Relaxed structures: LaScPd2

One point defect at a time was put into LaScPd2: Pd-on-Sc antisite; La-on-Pd antisite; La vacancy. The perfect cell has 32 atoms. Its lattice was held, and the atoms relaxed.

A neutral Pd-on-Sc antisite in LaScPd2 (P4/mmm), 32-atom cell, relaxed in r2SCAN:
{"group": "I4/mmm", "cell": {"a": 9.68, "c": 14.337}, "sites": [["La", "4d", 0, 0.5, 0.25], ["La", "4e", 0, 0, 0.2177], ["La", "8f", 0.25, 0.25, 0.25], ["Pd", "2a", 0, 0, 0], ["Pd", "16n", 0, 0.2449, 0.3967], ["Pd", "16n", 0, 0.2632, 0.1031], ["Sc", "2b", 0, 0, 0.5], ["Sc", "4c", 0, 0.5, 0], ["Sc", "8h", 0.2453, 0.2453, 0]]}

A neutral Pd-on-Sc antisite in LaScPd2 (P4/mmm), 32-atom cell, relaxed in PBEsol:
{"group": "I4/mmm", "cell": {"a": 9.548, "c": 14.219}, "sites": [["La", "4d", 0, 0.5, 0.25], ["La", "4e", 0, 0, 0.2233], ["La", "8f", 0.25, 0.25, 0.25], ["Pd", "2a", 0, 0, 0], ["Pd", "16n", 0, 0.2458, 0.396], ["Pd", "16n", 0, 0.261, 0.1035], ["Sc", "2b", 0, 0, 0.5], ["Sc", "4c", 0, 0.5, 0], ["Sc", "8h", 0.2448, 0.2448, 0]]}

A neutral Pd-on-Sc antisite in LaScPd2 (P4/mmm), 32-atom cell, relaxed in r2SCAN+SOC:
{"group": "I4/mmm", "cell": {"a": 9.685, "c": 14.322}, "sites": [["La", "4d", 0, 0.5, 0.25], ["La", "4e", 0, 0, 0.2178], ["La", "8f", 0.25, 0.25, 0.25], ["Pd", "2a", 0, 0, 0], ["Pd", "16n", 0, 0.2449, 0.3965], ["Pd", "16n", 0, 0.2632, 0.1032], ["Sc", "2b", 0, 0, 0.5], ["Sc", "4c", 0, 0.5, 0], ["Sc", "8h", 0.2453, 0.2453, 0]]}

A neutral La-on-Pd antisite in LaScPd2 (P4/mmm), 32-atom cell, relaxed in r2SCAN:
{"group": "I4mm", "cell": {"a": 9.68, "c": 14.337}, "sites": [["La", "2a", 0, 0, 0.1024], ["La", "8d", 0, 0.2436, 0.5042], ["La", "8d", 0, 0.2698, 0.9937], ["Pd", "2a", 0, 0, 0.3464], ["Pd", "2a", 0, 0, 0.6499], ["Pd", "2a", 0, 0, 0.8593], ["Pd", "4b", 0, 0.5, 0.1506], ["Pd", "4b", 0, 0.5, 0.3527], ["Pd", "8c", 0.2451, 0.2451, 0.1498], ["Pd", "8c", 0.2498, 0.2498, 0.3547], ["Sc", "8d", 0, 0.2474, 0.7493], ["Sc", "8d", 0, 0.2566, 0.2571]]}

A neutral La-on-Pd antisite in LaScPd2 (P4/mmm), 32-atom cell, relaxed in PBEsol:
{"group": "I4mm", "cell": {"a": 9.548, "c": 14.219}, "sites": [["La", "2a", 0, 0, 0.1025], ["La", "8d", 0, 0.2443, 0.5038], ["La", "8d", 0, 0.2698, 0.9943], ["Pd", "2a", 0, 0, 0.348], ["Pd", "2a", 0, 0, 0.6493], ["Pd", "2a", 0, 0, 0.8601], ["Pd", "4b", 0, 0.5, 0.1502], ["Pd", "4b", 0, 0.5, 0.353], ["Pd", "8c", 0.2467, 0.2467, 0.1491], ["Pd", "8c", 0.25, 0.25, 0.3551], ["Sc", "8d", 0, 0.2475, 0.7499], ["Sc", "8d", 0, 0.2559, 0.2563]]}

A neutral La-on-Pd antisite in LaScPd2 (P4/mmm), 32-atom cell, relaxed in r2SCAN+SOC:
{"group": "I4mm", "cell": {"a": 9.685, "c": 14.322}, "sites": [["La", "2a", 0, 0, 0.1028], ["La", "8d", 0, 0.2438, 0.5042], ["La", "8d", 0, 0.2697, 0.9938], ["Pd", "2a", 0, 0, 0.3467], ["Pd", "2a", 0, 0, 0.6498], ["Pd", "2a", 0, 0, 0.8594], ["Pd", "4b", 0, 0.5, 0.1504], ["Pd", "4b", 0, 0.5, 0.3527], ["Pd", "8c", 0.245, 0.245, 0.1497], ["Pd", "8c", 0.2497, 0.2497, 0.3548], ["Sc", "8d", 0, 0.2473, 0.7493], ["Sc", "8d", 0, 0.2567, 0.2571]]}

A neutral La vacancy in LaScPd2 (P4/mmm), 32-atom cell, relaxed in r2SCAN:
{"group": "I4/mmm", "cell": {"a": 9.68, "c": 14.337}, "sites": [["La", "2b", 0, 0, 0.5], ["La", "4c", 0, 0.5, 0], ["La", "8h", 0.219, 0.219, 0], ["Pd", "16n", 0, 0.2428, 0.3574], ["Pd", "16n", 0, 0.2636, 0.1508], ["Sc", "4d", 0, 0.5, 0.25], ["Sc", "4e", 0, 0, 0.2404], ["Sc", "8f", 0.25, 0.25, 0.25]]}

A neutral La vacancy in LaScPd2 (P4/mmm), 32-atom cell, relaxed in PBEsol:
{"group": "I4/mmm", "cell": {"a": 9.548, "c": 14.219}, "sites": [["La", "2b", 0, 0, 0.5], ["La", "4c", 0, 0.5, 0], ["La", "8h", 0.2205, 0.2205, 0], ["Pd", "16n", 0, 0.2429, 0.358], ["Pd", "16n", 0, 0.2626, 0.1499], ["Sc", "4d", 0, 0.5, 0.25], ["Sc", "4e", 0, 0, 0.2407], ["Sc", "8f", 0.25, 0.25, 0.25]]}

A neutral La vacancy in LaScPd2 (P4/mmm), 32-atom cell, relaxed in r2SCAN+SOC:
{"group": "I4/mmm", "cell": {"a": 9.685, "c": 14.322}, "sites": [["La", "2b", 0, 0, 0.5], ["La", "4c", 0, 0.5, 0], ["La", "8h", 0.2191, 0.2191, 0], ["Pd", "16n", 0, 0.2428, 0.3575], ["Pd", "16n", 0, 0.2637, 0.1508], ["Sc", "4d", 0, 0.5, 0.25], ["Sc", "4e", 0, 0, 0.2403], ["Sc", "8f", 0.25, 0.25, 0.25]]}
